Relaxed structures: CrFeO3

In CrFeO3, every Fe atom was replaced by V, Co or Ru. Each began in the structure of CrFeO3, and the atoms and the lattice relaxed within its symmetry.

CrFeO3 (R3c), spin-polarized, relaxed in PBE (VASP):
{"group": "R3c", "cell": {"a": 5.017, "c": 13.619}, "sites": [["Cr", "6a", 0, 0, 0.1515], ["Fe", "6a", 0, 0, 0.3572], ["O", "18b", 0.0136, 0.3143, 0.2471]]}

CrVO3 (R3c), spin-polarized, relaxed in PBE (VASP):
{"group": "R3c", "cell": {"a": 5.038, "c": 13.508}, "sites": [["Cr", "6a", 0, 0, 0.1569], ["O", "18b", 0.0007, 0.3142, 0.2496], ["V", "6a", 0, 0, 0.3444]]}
